Relaxed structures: TlMnCl3

Films of TlMnCl3 with (001) faces were cut to different thicknesses. Each has the bulk's composition, and bare surfaces. The in-plane lattice was held at the bulk's, and all atoms relaxed.

TlMnCl3 (Pnma), spin-polarized, relaxed in r2SCAN+rVV10:
{"group": "Pnma", "cell": {"a": 8.843, "b": 3.789, "c": 14.586}, "sites": [["Cl", "4c", 0.0244, 0.75, 0.4001], ["Cl", "4c", 0.1748, 0.75, 0.998], ["Cl", "4c", 0.2211, 0.25, 0.2067], ["Mn", "4c", 0.1625, 0.75, 0.556], ["Tl", "4c", 0.0638, 0.25, 0.8251]]}

The (001) surface of TlMnCl3 (Pnma), 7.2 Å film, spin-polarized, relaxed in HSE06:
10
Lattice="9.1512 0 0 0 3.8667 0 0 0 18.9377" pbc="T T F"
Cl 7.141 2.9 6.491
Tl 0.165 0.967 7.028
Cl 4.368 0.967 8.033
Mn 5.976 2.9 8.632
Cl 1.644 2.9 9.437
Cl 7.507 0.967 9.501
Mn 3.175 0.967 10.305
Cl 4.783 2.9 10.904
Tl 8.987 2.9 11.91
Cl 2.01 0.967 12.447

The (001) surface of TlMnCl3 (Pnma), 7.2 Å film, spin-polarized, relaxed in PBEsol:
10
Lattice="8.8814 0 0 0 3.7591 0 0 0 18.9377" pbc="T T F"
Cl 6.946 2.819 6.54
Tl 0.246 0.94 7.108
Cl 4.213 0.94 8.044
Mn 5.804 2.819 8.625
Cl 1.566 2.819 9.431
Cl 7.316 0.94 9.507
Mn 3.077 0.94 10.312
Cl 4.668 2.819 10.894
Tl 8.635 2.819 11.83
Cl 1.936 0.94 12.398

The (001) surface of TlMnCl3 (Pnma), 7.2 Å film, spin-polarized, relaxed in r2SCAN:
10
Lattice="8.9982 0 0 0 3.8228 0 0 0 18.9377" pbc="T T F"
Cl 7.048 2.867 6.502
Tl 0.251 0.956 7.046
Cl 4.274 0.956 8.029
Mn 5.888 2.867 8.622
Cl 1.579 2.867 9.439
Cl 7.419 0.956 9.499
Mn 3.11 0.956 10.316
Cl 4.724 2.867 10.908
Tl 8.748 2.867 11.892
Cl 1.95 0.956 12.436

The (001) surface of TlMnCl3 (Pnma), 7.2 Å film, spin-polarized, relaxed in r2SCAN+rVV10:
10
Lattice="8.8441 0 0 0 3.7895 0 0 0 18.9377" pbc="T T F"
Cl 6.959 2.842 6.496
Tl 0.324 0.947 7.051
Cl 4.177 0.947 8.023
Mn 5.796 2.842 8.605
Cl 7.317 0.947 9.486
Cl 1.527 2.842 9.451
Mn 3.048 0.947 10.333
Cl 4.667 2.842 10.915
Tl 8.52 2.842 11.887
Cl 1.885 0.947 12.442

The (001) surface of TlMnCl3 (Pnma), 14.4 Å film, spin-polarized, relaxed in HSE06:
20
Lattice="9.1512 0 0 0 3.8667 0 0 0 26.1593" pbc="T T F"
Cl 7.179 2.9 6.373
Tl 0.202 0.967 6.94
Cl 4.397 0.967 7.907
Mn 6.014 2.9 8.506
Cl 1.653 2.9 9.328
Cl 7.51 0.967 9.403
Mn 3.13 0.967 10.129
Cl 4.781 2.9 10.779
Tl 8.742 2.9 12.024
Cl 2.147 0.967 12.381
Cl 6.723 0.967 13.779
Tl 4.167 2.9 14.136
Cl 0.205 2.9 15.38
Mn 7.706 0.967 16.03
Cl 2.934 0.967 16.756
Cl 6.229 2.9 16.832
Mn 1.439 2.9 17.653
Cl 8.973 0.967 18.252
Tl 4.778 0.967 19.219
Cl 2.603 2.9 19.786

The (001) surface of TlMnCl3 (Pnma), 14.4 Å film, spin-polarized, relaxed in PBEsol:
20
Lattice="8.8814 0 0 0 3.7591 0 0 0 26.1593" pbc="T T F"
Cl 6.98 2.819 6.53
Tl 0.277 0.94 7.129
Cl 4.245 0.94 8.029
Mn 5.845 2.819 8.613
Cl 1.575 2.819 9.439
Cl 7.315 0.94 9.519
Mn 3.042 0.94 10.247
Cl 4.663 2.819 10.887
Tl 8.42 2.819 12.026
Cl 2.043 0.94 12.432
Cl 6.484 0.94 13.727
Tl 3.979 2.819 14.133
Cl 0.223 2.819 15.272
Mn 7.483 0.94 15.913
Cl 2.874 0.94 16.641
Cl 6.016 2.819 16.72
Mn 1.405 2.819 17.546
Cl 8.686 0.94 18.13
Tl 4.718 0.94 19.03
Cl 2.54 2.819 19.63

The (001) surface of TlMnCl3 (Pnma), 14.4 Å film, spin-polarized, relaxed in r2SCAN:
20
Lattice="8.9982 0 0 0 3.8228 0 0 0 26.1593" pbc="T T F"
Cl 7.083 2.867 6.426
Tl 0.284 0.956 6.999
Cl 4.305 0.956 7.951
Mn 5.927 2.867 8.542
Cl 7.419 0.956 9.442
Cl 1.598 2.867 9.374
Mn 3.076 0.956 10.191
Cl 4.726 2.867 10.841
Tl 8.511 2.867 12.008
Cl 2.063 0.956 12.41
Cl 6.562 0.956 13.749
Tl 4.011 2.867 14.151
Cl 0.227 2.867 15.319
Mn 7.575 0.956 15.968
Cl 2.92 0.956 16.718
Cl 6.097 2.867 16.785
Mn 1.428 2.867 17.618
Cl 8.804 0.956 18.208
Tl 4.783 0.956 19.161
Cl 2.584 2.867 19.733

The (001) surface of TlMnCl3 (Pnma), 14.4 Å film, spin-polarized, relaxed in r2SCAN+rVV10:
20
Lattice="8.8441 0 0 0 3.7895 0 0 0 26.1593" pbc="T T F"
Cl 6.989 2.842 6.447
Tl 0.353 0.947 7.028
Cl 4.207 0.947 7.975
Mn 5.835 2.842 8.554
Cl 1.546 2.842 9.415
Cl 7.316 0.947 9.455
Mn 3.023 0.947 10.238
Cl 4.669 2.842 10.881
Tl 8.299 2.842 11.999
Cl 1.984 0.947 12.436
Cl 6.406 0.947 13.723
Tl 3.877 2.842 14.16
Cl 0.247 2.842 15.278
Mn 7.445 0.947 15.922
Cl 2.893 0.947 16.705
Cl 5.968 2.842 16.745
Mn 1.413 2.842 17.605
Cl 8.629 0.947 18.184
Tl 4.775 0.947 19.131
Cl 2.567 2.842 19.712

The (001) surface of TlMnCl3 (Pnma), 21.7 Å film, spin-polarized, relaxed in HSE06:
30
Lattice="9.1512 0 0 0 3.8667 0 0 0 33.381" pbc="T T F"
Cl 7.157 2.9 6.272
Tl 0.179 0.967 6.839
Cl 4.375 0.967 7.805
Mn 5.991 2.9 8.404
Cl 1.631 2.9 9.224
Cl 7.486 0.967 9.3
Mn 3.108 0.967 10.028
Cl 4.756 2.9 10.678
Tl 8.721 2.9 11.912
Cl 2.119 0.967 12.275
Cl 6.685 0.967 13.669
Tl 4.137 2.9 14.038
Cl 0.17 2.9 15.257
Mn 7.662 0.967 15.914
Cl 2.929 0.967 16.632
Cl 6.223 2.9 16.749
Mn 1.489 2.9 17.467
Cl 8.981 0.967 18.124
Tl 5.014 0.967 19.343
Cl 2.466 2.9 19.712
Cl 7.032 2.9 21.106
Tl 0.43 0.967 21.469
Cl 4.395 0.967 22.703
Mn 6.043 2.9 23.353
Cl 1.665 2.9 24.081
Cl 7.52 0.967 24.157
Mn 3.161 0.967 24.977
Cl 4.776 2.9 25.576
Tl 8.973 2.9 26.542
Cl 1.994 0.967 27.109

The (001) surface of TlMnCl3 (Pnma), 21.7 Å film, spin-polarized, relaxed in PBEsol:
30
Lattice="8.8814 0 0 0 3.7591 0 0 0 33.381" pbc="T T F"
Cl 6.961 2.819 6.53
Tl 0.258 0.94 7.128
Cl 4.225 0.94 8.028
Mn 5.825 2.819 8.612
Cl 1.556 2.819 9.438
Cl 7.295 0.94 9.517
Mn 3.023 0.94 10.247
Cl 4.643 2.819 10.886
Tl 8.399 2.819 12.02
Cl 2.021 0.94 12.432
Cl 6.452 0.94 13.721
Tl 3.953 2.819 14.143
Cl 0.187 2.819 15.262
Mn 7.437 0.94 15.907
Cl 2.87 0.94 16.637
Cl 6.012 2.819 16.744
Mn 1.444 2.819 17.474
Cl 8.694 0.94 18.119
Tl 4.929 0.94 19.238
Cl 2.43 2.819 19.66
Cl 6.86 2.819 20.949
Tl 0.482 0.94 21.361
Cl 4.238 0.94 22.495
Mn 5.859 2.819 23.134
Cl 7.326 0.94 23.943
Cl 1.586 2.819 23.864
Mn 3.057 0.94 24.769
Cl 4.656 2.819 25.353
Tl 8.623 2.819 26.253
Cl 1.92 0.94 26.851

The (001) surface of TlMnCl3 (Pnma), 21.7 Å film, spin-polarized, relaxed in r2SCAN:
30
Lattice="8.9982 0 0 0 3.8228 0 0 0 33.381" pbc="T T F"
Cl 7.056 2.867 6.357
Tl 0.257 0.956 6.928
Cl 4.279 0.956 7.881
Mn 5.9 2.867 8.473
Cl 1.572 2.867 9.305
Cl 7.393 0.956 9.372
Mn 3.051 0.956 10.123
Cl 4.7 2.867 10.77
Tl 8.487 2.867 11.934
Cl 2.037 0.956 12.342
Cl 6.529 0.956 13.677
Tl 3.983 2.867 14.092
Cl 0.193 2.867 15.244
Mn 7.533 0.956 15.895
Cl 2.905 0.956 16.643
Cl 6.093 2.867 16.738
Mn 1.465 2.867 17.486
Cl 8.805 0.956 18.137
Tl 5.015 0.956 19.289
Cl 2.469 2.867 19.704
Cl 6.961 2.867 21.039
Tl 0.511 0.956 21.447
Cl 4.298 0.956 22.611
Mn 5.947 2.867 23.258
Cl 1.605 2.867 24.009
Cl 7.426 0.956 24.076
Mn 3.099 0.956 24.908
Cl 4.72 2.867 25.5
Tl 8.741 2.867 26.453
Cl 1.942 0.956 27.024

The (001) surface of TlMnCl3 (Pnma), 21.7 Å film, spin-polarized, relaxed in r2SCAN+rVV10:
30
Lattice="8.8441 0 0 0 3.7895 0 0 0 33.381" pbc="T T F"
Cl 6.961 2.842 6.408
Tl 0.323 0.947 6.99
Cl 4.178 0.947 7.937
Mn 5.805 2.842 8.516
Cl 7.286 0.947 9.416
Cl 1.518 2.842 9.377
Mn 2.995 0.947 10.202
Cl 4.64 2.842 10.842
Tl 8.275 2.842 11.958
Cl 1.957 0.947 12.401
Cl 6.374 0.947 13.679
Tl 3.851 2.842 14.131
Cl 0.212 2.842 15.233
Mn 7.404 0.947 15.877
Cl 2.877 0.947 16.657
Cl 5.967 2.842 16.724
Mn 1.441 2.842 17.504
Cl 8.632 0.947 18.148
Tl 4.993 0.947 19.25
Cl 2.47 2.842 19.702
Cl 6.887 2.842 20.98
Tl 0.569 0.947 21.423
Cl 4.204 0.947 22.539
Mn 5.849 2.842 23.179
Cl 7.326 0.947 24.004
Cl 1.558 2.842 23.965
Mn 3.04 0.947 24.865
Cl 4.667 2.842 25.444
Tl 8.522 2.842 26.391
Cl 1.883 0.947 26.973
